Relaxed structures: TaNbC2

In TaNbC2, a fraction x of the Nb atoms was replaced by W. Every composition used one cell of 12 atoms with 3 of these sites, and the atoms and the lattice relaxed.

TaNbC2 (P-6m2), relaxed in r2SCAN (VASP):
{"group": "P-6m2", "cell": {"a": 3.053, "c": 5.733}, "sites": [["C", "2h", "1/3", "2/3", 0.2484], ["Nb", "1f", "2/3", "1/3", 0.5], ["Ta", "1e", "2/3", "1/3", 0]]}

Ta3Nb2WC6 (P-62m), relaxed in PBEsol (Quantum ESPRESSO):
{"group": "P-62m", "cell": {"a": 5.196, "c": 5.711}, "sites": [["C", "6i", 0, 0.3274, 0.2526], ["Nb", "2d", "1/3", "2/3", 0.5], ["Ta", "1a", 0, 0, 0], ["Ta", "2c", "1/3", "2/3", 0], ["W", "1b", 0, 0, 0.5]]}

Ta3Nb2WC6 (P-62m), relaxed in LDA (VASP):
{"group": "P-62m", "cell": {"a": 5.175, "c": 5.69}, "sites": [["C", "6i", 0, 0.3275, 0.2527], ["Nb", "2d", "1/3", "2/3", 0.5], ["Ta", "1a", 0, 0, 0], ["Ta", "2c", "1/3", "2/3", 0], ["W", "1b", 0, 0, 0.5]]}

Ta3NbW2C6 (P-62m), relaxed in PBEsol (Quantum ESPRESSO):
{"group": "P-62m", "cell": {"a": 5.155, "c": 5.705}, "sites": [["C", "6i", 0, 0.3389, 0.2559], ["Nb", "1b", 0, 0, 0.5], ["Ta", "1a", 0, 0, 0], ["Ta", "2c", "1/3", "2/3", 0], ["W", "2d", "1/3", "2/3", 0.5]]}

Ta3NbW2C6 (P-62m), relaxed in LDA (VASP):
{"group": "P-62m", "cell": {"a": 5.136, "c": 5.685}, "sites": [["C", "6i", 0, 0.3388, 0.256], ["Nb", "1b", 0, 0, 0.5], ["Ta", "1a", 0, 0, 0], ["Ta", "2c", "1/3", "2/3", 0], ["W", "2d", "1/3", "2/3", 0.5]]}

TaWC2 (P-6m2), relaxed in r2SCAN (VASP):
{"group": "P-6m2", "cell": {"a": 2.976, "c": 5.717}, "sites": [["C", "2h", "1/3", "2/3", 0.2596], ["Ta", "1e", "2/3", "1/3", 0], ["W", "1f", "2/3", "1/3", 0.5]]}

TaWC2 (P-6m2), relaxed in PBEsol (Quantum ESPRESSO):
{"group": "P-6m2", "cell": {"a": 2.955, "c": 5.694}, "sites": [["C", "2h", "1/3", "2/3", 0.2594], ["Ta", "1e", "2/3", "1/3", 0], ["W", "1f", "2/3", "1/3", 0.5]]}

TaWC2 (P-6m2), relaxed in LDA (VASP):
{"group": "P-6m2", "cell": {"a": 2.944, "c": 5.676}, "sites": [["C", "2h", "1/3", "2/3", 0.2595], ["Ta", "1e", "2/3", "1/3", 0], ["W", "1f", "2/3", "1/3", 0.5]]}
